Relaxed structures: SnSi2

In SnSi2, every Sn atom was replaced by C, Ge or Pb. Each began in the structure of SnSi2, and the atoms and the lattice relaxed within its symmetry.

SnSi2 (P3m1), relaxed in PBEsol (GPAW):
{"group": "P3m1", "cell": {"a": 4.075, "c": 20.274}, "sites": [["Si", "1a", 0, 0, 0.4693], ["Si", "1a", 0, 0, 0.585], ["Si", "1b", "1/3", "2/3", 0.1449], ["Si", "1b", "1/3", "2/3", 0.2608], ["Si", "1b", "1/3", "2/3", 0.618], ["Si", "1b", "1/3", "2/3", 0.7344], ["Si", "1c", "2/3", "1/3", 0.2947], ["Si", "1c", "2/3", "1/3", 0.7668], ["Sn", "1a", 0, 0, 0.0983], ["Sn", "1a", 0, 0, 0.9607], ["Sn", "1c", "2/3", "1/3", 0.4228], ["Sn", "1c", "2/3", "1/3", 0.8943]]}

SnSi2 (P3m1), relaxed in PBE+rVV10L (VASP):
{"group": "P3m1", "cell": {"a": 4.103, "c": 20.47}, "sites": [["Si", "1a", 0, 0, 0.4699], ["Si", "1a", 0, 0, 0.5848], ["Si", "1b", "1/3", "2/3", 0.146], ["Si", "1b", "1/3", "2/3", 0.2612], ["Si", "1b", "1/3", "2/3", 0.6179], ["Si", "1b", "1/3", "2/3", 0.7336], ["Si", "1c", "2/3", "1/3", 0.2946], ["Si", "1c", "2/3", "1/3", 0.766], ["Sn", "1a", 0, 0, 0.0989], ["Sn", "1a", 0, 0, 0.9608], ["Sn", "1c", "2/3", "1/3", 0.4228], ["Sn", "1c", "2/3", "1/3", 0.8936]]}

SnSi2 (P3m1), relaxed in PBE (CP2K):
{"group": "P3m1", "cell": {"a": 4.124, "c": 20.528}, "sites": [["Si", "1a", 0, 0, 0.4695], ["Si", "1a", 0, 0, 0.5844], ["Si", "1b", "1/3", "2/3", 0.146], ["Si", "1b", "1/3", "2/3", 0.2611], ["Si", "1b", "1/3", "2/3", 0.6178], ["Si", "1b", "1/3", "2/3", 0.7333], ["Si", "1c", "2/3", "1/3", 0.2946], ["Si", "1c", "2/3", "1/3", 0.7661], ["Sn", "1a", 0, 0, 0.0997], ["Sn", "1a", 0, 0, 0.9604], ["Sn", "1c", "2/3", "1/3", 0.4231], ["Sn", "1c", "2/3", "1/3", 0.8942]]}

CSi2 (P3m1), unstable to distortion according to a learned potential, relaxed in PBEsol (GPAW):
{"group": "P3m1", "cell": {"a": 2.819, "c": 21.445}, "sites": [["C", "1a", 0, 0, 0.0486], ["C", "1a", 0, 0, 0.9775], ["C", "1c", "2/3", "1/3", 0.4046], ["C", "1c", "2/3", "1/3", 0.9541], ["Si", "1a", 0, 0, 0.4383], ["Si", "1a", 0, 0, 0.5507], ["Si", "1b", "1/3", "2/3", 0.086], ["Si", "1b", "1/3", "2/3", 0.1972], ["Si", "1b", "1/3", "2/3", 0.6481], ["Si", "1b", "1/3", "2/3", 0.7653], ["Si", "1c", "2/3", "1/3", 0.3164], ["Si", "1c", "2/3", "1/3", 0.863]]}

CSi2 (P3m1), unstable to distortion according to a learned potential, relaxed in PBE (CP2K):
{"group": "P3m1", "cell": {"a": 2.842, "c": 21.604}, "sites": [["C", "1a", 0, 0, 0.0472], ["C", "1a", 0, 0, 0.9761], ["C", "1c", "2/3", "1/3", 0.4083], ["C", "1c", "2/3", "1/3", 0.9525], ["Si", "1a", 0, 0, 0.4405], ["Si", "1a", 0, 0, 0.5523], ["Si", "1b", "1/3", "2/3", 0.0833], ["Si", "1b", "1/3", "2/3", 0.1939], ["Si", "1b", "1/3", "2/3", 0.6485], ["Si", "1b", "1/3", "2/3", 0.7653], ["Si", "1c", "2/3", "1/3", 0.32], ["Si", "1c", "2/3", "1/3", 0.8621]]}

GeSi2 (P3m1), relaxed in PBEsol (GPAW):
{"group": "P3m1", "cell": {"a": 3.902, "c": 19.109}, "sites": [["Ge", "1a", 0, 0, 0.0866], ["Ge", "1a", 0, 0, 0.9581], ["Ge", "1c", "2/3", "1/3", 0.418], ["Ge", "1c", "2/3", "1/3", 0.9126], ["Si", "1a", 0, 0, 0.4607], ["Si", "1a", 0, 0, 0.5837], ["Si", "1b", "1/3", "2/3", 0.129], ["Si", "1b", "1/3", "2/3", 0.2522], ["Si", "1b", "1/3", "2/3", 0.6236], ["Si", "1b", "1/3", "2/3", 0.747], ["Si", "1c", "2/3", "1/3", 0.2919], ["Si", "1c", "2/3", "1/3", 0.7867]]}

PbSi2 (P3m1), unstable to distortion according to a learned potential, relaxed in PBEsol (GPAW):
{"group": "P3m1", "cell": {"a": 3.88, "c": 23.341}, "sites": [["Pb", "1a", 0, 0, 0.1127], ["Pb", "1a", 0, 0, 0.9734], ["Pb", "1c", "2/3", "1/3", 0.4231], ["Pb", "1c", "2/3", "1/3", 0.8608], ["Si", "1a", 0, 0, 0.4767], ["Si", "1a", 0, 0, 0.5766], ["Si", "1b", "1/3", "2/3", 0.177], ["Si", "1b", "1/3", "2/3", 0.2769], ["Si", "1b", "1/3", "2/3", 0.6096], ["Si", "1b", "1/3", "2/3", 0.7107], ["Si", "1c", "2/3", "1/3", 0.3095], ["Si", "1c", "2/3", "1/3", 0.743]]}

PbSi2 (P3m1), unstable to distortion according to a learned potential, relaxed in PBE+rVV10L (VASP):
{"group": "P3m1", "cell": {"a": 3.9, "c": 23.703}, "sites": [["Pb", "1a", 0, 0, 0.1121], ["Pb", "1a", 0, 0, 0.9722], ["Pb", "1c", "2/3", "1/3", 0.4233], ["Pb", "1c", "2/3", "1/3", 0.8596], ["Si", "1a", 0, 0, 0.4789], ["Si", "1a", 0, 0, 0.5774], ["Si", "1b", "1/3", "2/3", 0.1788], ["Si", "1b", "1/3", "2/3", 0.2774], ["Si", "1b", "1/3", "2/3", 0.6099], ["Si", "1b", "1/3", "2/3", 0.7098], ["Si", "1c", "2/3", "1/3", 0.3093], ["Si", "1c", "2/3", "1/3", 0.7414]]}

PbSi2 (P3m1), unstable to distortion according to a learned potential, relaxed in PBE (CP2K):
{"group": "P3m1", "cell": {"a": 3.925, "c": 23.618}, "sites": [["Pb", "1a", 0, 0, 0.1154], ["Pb", "1a", 0, 0, 0.9747], ["Pb", "1c", "2/3", "1/3", 0.4243], ["Pb", "1c", "2/3", "1/3", 0.8587], ["Si", "1a", 0, 0, 0.4766], ["Si", "1a", 0, 0, 0.5759], ["Si", "1b", "1/3", "2/3", 0.1789], ["Si", "1b", "1/3", "2/3", 0.2781], ["Si", "1b", "1/3", "2/3", 0.6083], ["Si", "1b", "1/3", "2/3", 0.7087], ["Si", "1c", "2/3", "1/3", 0.3101], ["Si", "1c", "2/3", "1/3", 0.7404]]}

PbSi2 (P3m1), held on the lattice of SnSi2, relaxed in PBEsol (GPAW):
{"group": "P3m1", "cell": {"a": 4.075, "c": 20.273}, "sites": [["Pb", "1a", 0, 0, 0.1058], ["Pb", "1a", 0, 0, 0.9641], ["Pb", "1c", "2/3", "1/3", 0.4244], ["Pb", "1c", "2/3", "1/3", 0.8833], ["Si", "1a", 0, 0, 0.4726], ["Si", "1a", 0, 0, 0.586], ["Si", "1b", "1/3", "2/3", 0.1536], ["Si", "1b", "1/3", "2/3", 0.2671], ["Si", "1b", "1/3", "2/3", 0.6142], ["Si", "1b", "1/3", "2/3", 0.7285], ["Si", "1c", "2/3", "1/3", 0.2961], ["Si", "1c", "2/3", "1/3", 0.7543]]}

PbSi2 (P3m1), held on the lattice of SnSi2, relaxed in PBE (CP2K):
{"group": "P3m1", "cell": {"a": 4.124, "c": 20.526}, "sites": [["Pb", "1a", 0, 0, 0.1063], ["Pb", "1a", 0, 0, 0.9637], ["Pb", "1c", "2/3", "1/3", 0.4249], ["Pb", "1c", "2/3", "1/3", 0.8847], ["Si", "1a", 0, 0, 0.4721], ["Si", "1a", 0, 0, 0.5848], ["Si", "1b", "1/3", "2/3", 0.1536], ["Si", "1b", "1/3", "2/3", 0.2664], ["Si", "1b", "1/3", "2/3", 0.6143], ["Si", "1b", "1/3", "2/3", 0.7277], ["Si", "1c", "2/3", "1/3", 0.2963], ["Si", "1c", "2/3", "1/3", 0.7551]]}
